In2Al2GaP5 (C2)

In2Al2GaP5 was built from In2Ga3As5 (C2; itself made from GaAs by substitution) by replacing 66.7% of the Ga by Al in an ordered pattern, then replacing As by P.

Method
PBEsol: plane-wave DFT (Quantum ESPRESSO), gave the structure
HSE06@PBE: hybrid DFT (GPAW), at the PBEsol geometry
PET-OMat-S: machine-learned potential, relaxed for itself

Computing times, on virtual CPUs of a shared server
Method | k-points | One run
PBEsol (Quantum ESPRESSO) | 5×5×4 | 2.7 min on 8 CPUs
HSE06@PBE (GPAW) | 3×3×2 | not given
PET-OMat-S | n/a | under 1 s on 1 CPU
One run is the wall time to compute the 10-atom cell from scratch, at fixed geometry with those k-points, plus any analysis of its bands, orbitals and charges, which differs between methods.

The formation energy's elemental references include orthorhombic P.

Structure
{"space_group": "C2 (No. 5)", "abc_angstrom": [12.516, 5.621, 8.855], "angles": [90, 134.73, 90], "sites": [["Al", "4c", 0.3958, 0.4002, 0.193], ["Ga", "2a", 0, 0.4015, 0], ["P", "4c", 0.1934, 0.1662, 0.0839], ["P", "4c", 0.0849, 0.6494, 0.2816], ["P", "2b", 0, 0.1168, 0.5], ["In", "4c", 0.2005, 0.4, 0.6046]]}

Al has 4 P at 2.36 to 2.37 Å; In has 4 P at 2.53 to 2.54 Å; Ga has 4 P at 2.36 to 2.37 Å.

Properties
Property | PBEsol | HSE06@PBE | PET-OMat-S
Band gap (eV) | 1.57 | 2.35 | n/a
Formation energy (eV/atom) | −0.392 | n/a | −0.425
Volume per atom (Å³) | 22.13 | n/a | 22.87
Bulk modulus (GPa) | n/a | n/a | 72

In PBEsol the gap is indirect; the valence edge is mainly P p.

Stability
At 0 K, PET-OMat-S finds no imaginary vibration in a supercell of 80 atoms.